Relaxed structures: Ga2PAs

Biaxial strain was applied to Ga2PAs in the (001) plane. Positive strain is tensile. The atoms and the rest of the lattice relaxed, so that the only stress is the imposed one.

Ga2PAs (Pmn21), -2% biaxial strain in the (001) plane, relaxed in r2SCAN:
{"group": "Pmn2_1", "cell": {"a": 3.854, "b": 7.706, "c": 5.642}, "sites": [["As", "2a", 0, 0.1287, 0.9999], ["Ga", "2a", 0, 0.3815, 0.7417], ["Ga", "2a", 0, 0.8683, 0.7584], ["P", "2a", 0, 0.6209, 0]]}

Ga2PAs (Pmn21), -2% biaxial strain in the (001) plane, relaxed in PBEsol:
{"group": "Pmn2_1", "cell": {"a": 3.847, "b": 7.696, "c": 5.633}, "sites": [["As", "2a", 0, 0.1289, 0.9997], ["Ga", "2a", 0, 0.3817, 0.7414], ["Ga", "2a", 0, 0.868, 0.7589], ["P", "2a", 0, 0.6207, 0.0001]]}

Ga2PAs (Pmn21), -1% biaxial strain in the (001) plane, relaxed in r2SCAN:
{"group": "Pmn2_1", "cell": {"a": 3.894, "b": 7.785, "c": 5.596}, "sites": [["As", "2a", 0, 0.1285, 0.9999], ["Ga", "2a", 0, 0.3815, 0.7418], ["Ga", "2a", 0, 0.8682, 0.7583], ["P", "2a", 0, 0.621, 0]]}

Ga2PAs (Pmn21), +1% biaxial strain in the (001) plane, relaxed in r2SCAN:
{"group": "Pmn2_1", "cell": {"a": 3.972, "b": 7.942, "c": 5.501}, "sites": [["As", "2a", 0, 0.1284, 0.9998], ["Ga", "2a", 0, 0.3815, 0.742], ["Ga", "2a", 0, 0.8681, 0.7582], ["P", "2a", 0, 0.6212, 0.0001]]}

Ga2PAs (Pmn21), +2% biaxial strain in the (001) plane, relaxed in r2SCAN:
{"group": "Pmn2_1", "cell": {"a": 4.012, "b": 8.021, "c": 5.453}, "sites": [["As", "2a", 0, 0.1283, 0.9997], ["Ga", "2a", 0, 0.3816, 0.7421], ["Ga", "2a", 0, 0.868, 0.7581], ["P", "2a", 0, 0.6212, 0.0001]]}

Ga2PAs (Pmn21), +2% biaxial strain in the (001) plane, other dimensions held, relaxed in r2SCAN:
{"group": "Pmn2_1", "cell": {"a": 4.012, "b": 8.021, "c": 5.549}, "sites": [["As", "2a", 0, 0.1283, 0.9999], ["Ga", "2a", 0, 0.3815, 0.7422], ["Ga", "2a", 0, 0.8681, 0.758], ["P", "2a", 0, 0.6212, 0.9999]]}
